Sc8MnCu2 (C2/m)

This crystal was derived from Sc8FeCu2 (C2/m) by replacing Fe by Mn.

VASP relaxed the cell in PBEsol, with PBE PAW potentials (Sc_sv, Mn_pv, Cu), a 500 eV cutoff, Gaussian smearing of 0.1 eV. That geometry also served for r2SCAN (VASP). A copy was also relaxed with the machine-learned potential MACE-MPA-0.

Computing times, on virtual CPUs of a shared AMD EPYC server
Method | k-points | One run
PBEsol (VASP) | 7×7×5 | 2.2 min on 12 CPUs
r2SCAN (VASP) | 7×7×5 | 10 min on 12 CPUs
MACE-MPA-0 | n/a | under 1 s on 1 CPU
One run is the wall time to compute the 11-atom cell from scratch, at fixed geometry with those k-points, plus any analysis of its bands, orbitals and charges, which differs between methods.

The properties listed below are for a state with no moment on Mn. The formation energy's elemental references include antiferromagnetic fcc Mn. The density of states is a broadened average over interpolated bands, and can be 20% or more from the value at the Fermi level itself.

Method | Formation energy (eV/atom) | Volume per atom (Å³) | Bulk modulus (GPa) | Density of states within 0.4 eV of E_F (states/eV per atom)
PBEsol | −0.100 | 19.33 | n/a | 1.07
MACE-MPA-0 | −0.102 | 20.44 | 66 | n/a
r2SCAN | n/a | n/a | n/a | 0.91

It has no band gap in PBEsol.

At 0 K, MACE-MPA-0 finds no imaginary vibration in a supercell of 22 atoms.

Monoclinic, C2/m (No. 12), with a = 15.490 Å, b = 4.714 Å, c = 6.156 Å, β = 108.9°
Sc 4i (0.0934, 0, 0.433), 4i (0.8367, 0, 0.037), 4i (0.6942, 0, 0.297), 4i (0.4713, 0, 0.205)
Mn 2a (0, 0, 0)
Cu 4i (0.3167, 0, 0.298)